Relaxed structures: Rb2AsOF5

Biaxial strain was applied to Rb2AsOF5 in the (110) plane. Positive strain is tensile. The atoms and the rest of the lattice relaxed, so that the only stress is the imposed one.

Rb2AsOF5 (I4mm), relaxed in vdW-DF2 (VASP):
{"group": "I4mm", "cell": {"a": 6.035, "c": 9.002}, "sites": [["As", "2a", 0, 0, 0.237], ["F", "2a", 0, 0, 0.4474], ["F", "8c", 0.2191, 0.2191, 0.2616], ["O", "2a", 0, 0, 0.0479], ["Rb", "4b", 0, 0.5, 0.0001]]}

Rb2AsOF5 (I4mm), -1% biaxial strain in the (110) plane, relaxed in r2SCAN (our DFT code):
{"group": "Fmm2", "cell": {"a": 8.266, "b": 8.435, "c": 8.902}, "sites": [["As", "4a", 0, 0, 0.2377], ["F", "4a", 0, 0, 0.4422], ["F", "8c", 0, 0.2126, 0.2613], ["F", "8d", 0.2165, 0, 0.2615], ["O", "4a", 0, 0, 0.0517], ["Rb", "8b", 0.25, 0.25, 0.001]]}

Rb2AsOF5 (I4mm), -1% biaxial strain in the (110) plane, relaxed in PBEsol (our DFT code):
{"group": "Fmm2", "cell": {"a": 8.277, "b": 8.441, "c": 8.95}, "sites": [["As", "4a", 0, 0, 0.7622], ["F", "4a", 0, 0, 0.5573], ["F", "8c", 0, 0.2139, 0.7383], ["F", "8d", 0.2177, 0, 0.7381], ["O", "4a", 0, 0, 0.9483], ["Rb", "8b", 0.25, 0.25, 0.0001]]}

Rb2AsOF5 (I4mm), -1% biaxial strain in the (110) plane, relaxed in vdW-DF2 (VASP):
{"group": "Fmm2", "cell": {"a": 8.449, "b": 8.632, "c": 8.911}, "sites": [["As", "4a", 0, 0, 0.2367], ["F", "4a", 0, 0, 0.449], ["F", "8c", 0, 0.217, 0.2614], ["F", "8d", 0.2211, 0, 0.2616], ["O", "4a", 0, 0, 0.0459], ["Rb", "8b", 0.25, 0.25, 0.0007]]}

Rb2AsOF5 (I4mm), -0.5% biaxial strain in the (110) plane, relaxed in r2SCAN (our DFT code):
{"group": "Fmm2", "cell": {"a": 8.308, "b": 8.393, "c": 8.947}, "sites": [["As", "4a", 0, 0, 0.2378], ["F", "4a", 0, 0, 0.4414], ["F", "8c", 0, 0.2135, 0.2614], ["F", "8d", 0.2155, 0, 0.2615], ["O", "4a", 0, 0, 0.0527], ["Rb", "8b", 0.25, 0.25, 0.0008]]}

Rb2AsOF5 (I4mm), -0.5% biaxial strain in the (110) plane, relaxed in PBEsol (our DFT code):
{"group": "Fmm2", "cell": {"a": 8.318, "b": 8.4, "c": 8.996}, "sites": [["As", "4a", 0, 0, 0.7621], ["F", "4a", 0, 0, 0.5581], ["F", "8c", 0, 0.2148, 0.7382], ["F", "8d", 0.2167, 0, 0.7381], ["O", "4a", 0, 0, 0.9473], ["Rb", "8b", 0.25, 0.25, 0.0004]]}

Rb2AsOF5 (I4mm), -0.5% biaxial strain in the (110) plane, relaxed in vdW-DF2 (VASP):
{"group": "Fmm2", "cell": {"a": 8.492, "b": 8.583, "c": 8.956}, "sites": [["As", "4a", 0, 0, 0.7632], ["F", "4a", 0, 0, 0.5519], ["F", "8c", 0, 0.218, 0.7385], ["F", "8d", 0.2201, 0, 0.7384], ["O", "4a", 0, 0, 0.9531], ["Rb", "8b", 0.25, 0.25, 0.4995]]}

Rb2AsOF5 (I4mm), +0.5% biaxial strain in the (110) plane, relaxed in r2SCAN (our DFT code):
{"group": "Fmm2", "cell": {"a": 8.309, "b": 8.391, "c": 9.037}, "sites": [["As", "4a", 0, 0, 0.238], ["F", "4a", 0, 0, 0.4398], ["F", "8c", 0, 0.2135, 0.2615], ["F", "8d", 0.2154, 0, 0.2615], ["O", "4a", 0, 0, 0.0547], ["Rb", "8b", 0.25, 0.25, 0.0003]]}

Rb2AsOF5 (I4mm), +0.5% biaxial strain in the (110) plane, relaxed in PBEsol (our DFT code):
{"group": "Fmm2", "cell": {"a": 8.321, "b": 8.402, "c": 9.086}, "sites": [["As", "4a", 0, 0, 0.7619], ["F", "4a", 0, 0, 0.5596], ["F", "8c", 0, 0.2147, 0.7381], ["F", "8d", 0.2165, 0, 0.738], ["O", "4a", 0, 0, 0.9453], ["Rb", "8b", 0.25, 0.25, 0.0009]]}

Rb2AsOF5 (I4mm), +0.5% biaxial strain in the (110) plane, relaxed in vdW-DF2 (VASP):
{"group": "Fmm2", "cell": {"a": 8.486, "b": 8.577, "c": 9.046}, "sites": [["As", "4a", 0, 0, 0.7629], ["F", "4a", 0, 0, 0.5534], ["F", "8c", 0, 0.2181, 0.7384], ["F", "8d", 0.2201, 0, 0.7383], ["O", "4a", 0, 0, 0.9511], ["Rb", "8b", 0.25, 0.25, 0.5]]}

Rb2AsOF5 (I4mm), +1% biaxial strain in the (110) plane, relaxed in r2SCAN (our DFT code):
{"group": "Fmm2", "cell": {"a": 8.267, "b": 8.433, "c": 9.082}, "sites": [["As", "4a", 0, 0, 0.7619], ["F", "4a", 0, 0, 0.561], ["F", "8c", 0, 0.2125, 0.7385], ["F", "8d", 0.2164, 0, 0.7384], ["O", "4a", 0, 0, 0.9444], ["Rb", "8b", 0.25, 0.25, 0.4999]]}

Rb2AsOF5 (I4mm), +1% biaxial strain in the (110) plane, relaxed in PBEsol (our DFT code):
{"group": "Fmm2", "cell": {"a": 8.285, "b": 8.444, "c": 9.131}, "sites": [["As", "4a", 0, 0, 0.2383], ["F", "4a", 0, 0, 0.4396], ["F", "8c", 0, 0.2137, 0.2619], ["F", "8d", 0.2173, 0, 0.2621], ["O", "4a", 0, 0, 0.0557], ["Rb", "8b", 0.25, 0.25, 0.4988]]}

Rb2AsOF5 (I4mm), +1% biaxial strain in the (110) plane, relaxed in vdW-DF2 (VASP):
{"group": "Fmm2", "cell": {"a": 8.44, "b": 8.62, "c": 9.091}, "sites": [["As", "4a", 0, 0, 0.7628], ["F", "4a", 0, 0, 0.5542], ["F", "8c", 0, 0.2171, 0.7384], ["F", "8d", 0.2212, 0, 0.7382], ["O", "4a", 0, 0, 0.9501], ["Rb", "8b", 0.25, 0.25, 0.0002]]}

Rb2AsOF5 (I4mm), +1% biaxial strain in the (110) plane, other dimensions held, relaxed in r2SCAN (our DFT code):
{"group": "Fmm2", "cell": {"a": 8.349, "b": 8.433, "c": 9.082}, "sites": [["As", "4a", 0, 0, 0.7619], ["F", "4a", 0, 0, 0.561], ["F", "8c", 0, 0.2125, 0.7384], ["F", "8d", 0.2144, 0, 0.7383], ["O", "4a", 0, 0, 0.9443], ["Rb", "8b", 0.25, 0.25, 0.0001]]}

Rb2AsOF5 (I4mm), +1% biaxial strain in the (110) plane, other dimensions held, relaxed in PBEsol (our DFT code):
{"group": "Fmm2", "cell": {"a": 8.36, "b": 8.444, "c": 9.131}, "sites": [["As", "4a", 0, 0, 0.2383], ["F", "4a", 0, 0, 0.4396], ["F", "8c", 0, 0.2136, 0.262], ["F", "8d", 0.2156, 0, 0.2621], ["O", "4a", 0, 0, 0.0557], ["Rb", "8b", 0.25, 0.25, 0.4985]]}

Rb2AsOF5 (I4mm), +1% biaxial strain in the (110) plane, other dimensions held, relaxed in vdW-DF2 (VASP):
{"group": "Fmm2", "cell": {"a": 8.535, "b": 8.62, "c": 9.091}, "sites": [["As", "4a", 0, 0, 0.7628], ["F", "4a", 0, 0, 0.5542], ["F", "8c", 0, 0.217, 0.7383], ["F", "8d", 0.219, 0, 0.7381], ["O", "4a", 0, 0, 0.9501], ["Rb", "8b", 0.25, 0.25, 0.0005]]}
